Relaxed structures: Ca5S4Se

In Ca5S4Se, every Ca atom was replaced by Mg, Ba or Pb. Each began in the structure of Ca5S4Se, and the atoms and the lattice relaxed within its symmetry.

Ca5S4Se (C2/m), relaxed in LDA (CP2K):
{"group": "C2/m", "cell": {"a": 13.222, "b": 3.987, "c": 9.768, "beta": 119.49}, "sites": [["Ca", "2a", 0, 0, 0], ["Ca", "4i", 0.1032, 0.5, 0.3964], ["Ca", "4i", 0.2021, 0, 0.8049], ["S", "4i", 0.0992, 0.5, 0.9003], ["S", "4i", 0.2007, 0, 0.298], ["Se", "2c", 0, 0, 0.5]]}

Mg5S4Se (C2/m), relaxed in PBEsol (our DFT code):
{"group": "C2/m", "cell": {"a": 12.28, "b": 3.703, "c": 9.073, "beta": 119.5}, "sites": [["Mg", "2a", 0, 0, 0], ["Mg", "4i", 0.1041, 0.5, 0.3949], ["Mg", "4i", 0.203, 0, 0.8066], ["S", "4i", 0.1001, 0.5, 0.9021], ["S", "4i", 0.1999, 0, 0.2977], ["Se", "2c", 0, 0, 0.5]]}

Mg5S4Se (C2/m), relaxed in HSE06 (our DFT code):
{"group": "C2/m", "cell": {"a": 12.311, "b": 3.712, "c": 9.096, "beta": 119.5}, "sites": [["Mg", "2a", 0, 0, 0], ["Mg", "4i", 0.1039, 0.5, 0.3947], ["Mg", "4i", 0.203, 0, 0.8066], ["S", "4i", 0.1003, 0.5, 0.9024], ["S", "4i", 0.1995, 0, 0.2978], ["Se", "2c", 0, 0, 0.5]]}

Ba5S4Se (C2/m), relaxed in PBEsol (our DFT code):
{"group": "C2/m", "cell": {"a": 14.95, "b": 4.507, "c": 11.044, "beta": 119.5}, "sites": [["Ba", "2a", 0, 0, 0], ["Ba", "4i", 0.1032, 0.5, 0.3966], ["Ba", "4i", 0.2017, 0, 0.8045], ["S", "4i", 0.0989, 0.5, 0.9], ["S", "4i", 0.2009, 0, 0.2979], ["Se", "2c", 0, 0, 0.5]]}

Ba5S4Se (C2/m), relaxed in HSE06 (our DFT code):
{"group": "C2/m", "cell": {"a": 15.135, "b": 4.562, "c": 11.181, "beta": 119.49}, "sites": [["Ba", "2a", 0, 0, 0], ["Ba", "4i", 0.103, 0.5, 0.3965], ["Ba", "4i", 0.2018, 0, 0.8043], ["S", "4i", 0.0991, 0.5, 0.9003], ["S", "4i", 0.2007, 0, 0.298], ["Se", "2c", 0, 0, 0.5]]}

Pb5S4Se (C2/m), relaxed in HSE06 (our DFT code):
{"group": "C2/m", "cell": {"a": 14.09, "b": 4.248, "c": 10.413, "beta": 119.5}, "sites": [["Pb", "2a", 0, 0, 0], ["Pb", "4i", 0.1028, 0.5, 0.395], ["Pb", "4i", 0.2023, 0, 0.8047], ["S", "4i", 0.0975, 0.5, 0.8978], ["S", "4i", 0.2014, 0, 0.2967], ["Se", "2c", 0, 0, 0.5]]}

Pb5S4Se (C2/m), relaxed in LDA (CP2K):
{"group": "C2/m", "cell": {"a": 13.711, "b": 4.135, "c": 10.129, "beta": 119.48}, "sites": [["Pb", "2a", 0, 0, 0], ["Pb", "4i", 0.1034, 0.5, 0.3959], ["Pb", "4i", 0.2022, 0, 0.8053], ["S", "4i", 0.0973, 0.5, 0.8977], ["S", "4i", 0.2018, 0, 0.2969], ["Se", "2c", 0, 0, 0.5]]}

Pb5S4Se (C2/m), held on the lattice of Ca5S4Se, relaxed in r2SCAN (our DFT code):
{"group": "C2/m", "cell": {"a": 13.471, "b": 4.061, "c": 9.952, "beta": 119.49}, "sites": [["Pb", "2a", 0, 0, 0], ["Pb", "4i", 0.1048, 0.5, 0.3969], ["Pb", "4i", 0.202, 0, 0.8067], ["S", "4i", 0.0962, 0.5, 0.8964], ["S", "4i", 0.2024, 0, 0.2961], ["Se", "2c", 0, 0, 0.5]]}

Pb5S4Se (C2/m), held on the lattice of Ca5S4Se, relaxed in PBEsol (our DFT code):
{"group": "C2/m", "cell": {"a": 13.321, "b": 4.016, "c": 9.842, "beta": 119.49}, "sites": [["Pb", "2a", 0, 0, 0], ["Pb", "4i", 0.1053, 0.5, 0.3971], ["Pb", "4i", 0.202, 0, 0.8073], ["S", "4i", 0.0959, 0.5, 0.8962], ["S", "4i", 0.2027, 0, 0.2959], ["Se", "2c", 0, 0, 0.5]]}

Pb5S4Se (C2/m), held on the lattice of Ca5S4Se, relaxed in HSE06 (our DFT code):
{"group": "C2/m", "cell": {"a": 13.479, "b": 4.063, "c": 9.958, "beta": 119.49}, "sites": [["Pb", "2a", 0, 0, 0], ["Pb", "4i", 0.1046, 0.5, 0.3967], ["Pb", "4i", 0.202, 0, 0.8064], ["S", "4i", 0.0963, 0.5, 0.8966], ["S", "4i", 0.2024, 0, 0.2962], ["Se", "2c", 0, 0, 0.5]]}
